Relaxed structures: ErAgTe2

Films of ErAgTe2 with (100) faces were cut to different thicknesses. Each has the bulk's composition, and bare surfaces. The in-plane lattice was held at the bulk's, and all atoms relaxed.

ErAgTe2 (P-421m), spin-polarized, relaxed in PBEsol (our DFT code):
{"group": "P-42_1m", "cell": {"a": 6.911, "c": 4.729}, "sites": [["Ag", "2a", 0, 0, 0], ["Er", "2c", 0, 0.5, 0.7984], ["Te", "4e", 0.1993, 0.6993, 0.2879]]}

ErAgTe2 (P-421m), spin-polarized, relaxed in r2SCAN (VASP):
{"group": "P-42_1m", "cell": {"a": 7.122, "c": 4.672}, "sites": [["Ag", "2a", 0, 0, 0], ["Er", "2c", 0, 0.5, 0.7851], ["Te", "4e", 0.2, 0.7, 0.2771]]}

The (100) surface of ErAgTe2 (P-421m), 3.5 Å film, spin-polarized, relaxed in PBEsol (our DFT code):
4
Lattice="6.912 0 0 0 4.7283 0 0 0 15.7481" pbc="T T F"
Te 4.749 3.7 6.441
Er 3.456 1.336 7.874
Ag 0 3.7 7.874
Te 2.163 3.7 9.307
